Crystal record: Rb2Cu2STe (Amm2)

The starting structure is a calculated one from the Open Quantum Materials Database.

How was it computed?
VASP relaxed the cell in HSE06, with PBE PAW potentials (S, Cu, Rb_sv, Te_GW), a 500 eV cutoff, Gaussian smearing of 0.02 eV, 25% exact exchange screened at 0.2 1/Å, and energies, forces and stresses corrected to twice the k-points along each axis by r2SCAN's change. That geometry also served for the hybrid DD-RSH-CAM (VASP). A copy was also relaxed with r2SCAN (VASP) and the machine-learned potential PET-MAD-S 1.6.

Computing times, on virtual CPUs of a shared Intel Xeon server
Method | k-points | One run
HSE06 (VASP) | 3×3×3 | 5.9 min on 8 CPUs
r2SCAN (VASP) | 5×5×5 | 5.8 min on 6 CPUs
DD-RSH-CAM (VASP) | 3×3×3 | 3.5 min on 8 CPUs
PET-MAD-S 1.6 | n/a | under 1 s on 1 CPU
One run is the wall time to compute the 6-atom cell from scratch, at fixed geometry with those k-points, plus any analysis of its bands, orbitals and charges, which differs between methods. One run of DD-RSH-CAM (VASP) leaves out the run for its permittivity. Semilocal runs correct the energies, forces and stresses of HSE06 (VASP) for a coarse k-mesh, and a single run's time leaves them out.

Spin-orbit coupling is left out of the properties listed below, though the crystal holds Te. The formation energy's elemental references include the S8 molecule. DD-RSH-CAM is a range-separated dielectric-dependent hybrid on PBE, with full exact exchange at short range and a share 1/ε∞ at long range. Its range is here the published mean, and isn't fitted. By the cell's electronic permittivity in PBEsol, 1/ε∞ is 22.4%. The HSE06 k-mesh is coarse, which can put its gap about 0.05 eV off.

Where are the atoms?
The crystal is orthorhombic (Amm2). Its primitive cell in extended XYZ format, in Å:
6
Lattice="0 0 5.1942 2.6551 7.706 0 -2.6551 7.706 0" pbc="T T T"
S 0 7.49 2.597
Cu 0 5.748 3.874
Cu 0 5.748 1.32
Rb 0 0.015 0
Rb 0 10.872 2.597
Te 0 3.681 0

What does the calculation predict?
Property | Method and value
Band gap (eV) | HSE06 gives 2.53, r2SCAN gives 1.68, DD-RSH-CAM gives 3.43
Formation energy (eV/atom) | HSE06 gives −0.786, r2SCAN gives −0.775, PET-MAD-S 1.6 gives −0.798
Volume per atom (Å³) | HSE06 gives 35.42, r2SCAN gives 34.39, PET-MAD-S 1.6 gives 34.21
Bulk modulus (GPa) | PET-MAD-S 1.6 gives 16
Harmonic-mean electron mass (m_e) | r2SCAN gives 0.367

mBJ in the program VASP has no result, as it failed a test of convergence.

What is known of its stability?
At 0 K, PET-MAD-S 1.6 finds no imaginary vibration in a supercell of 48 atoms.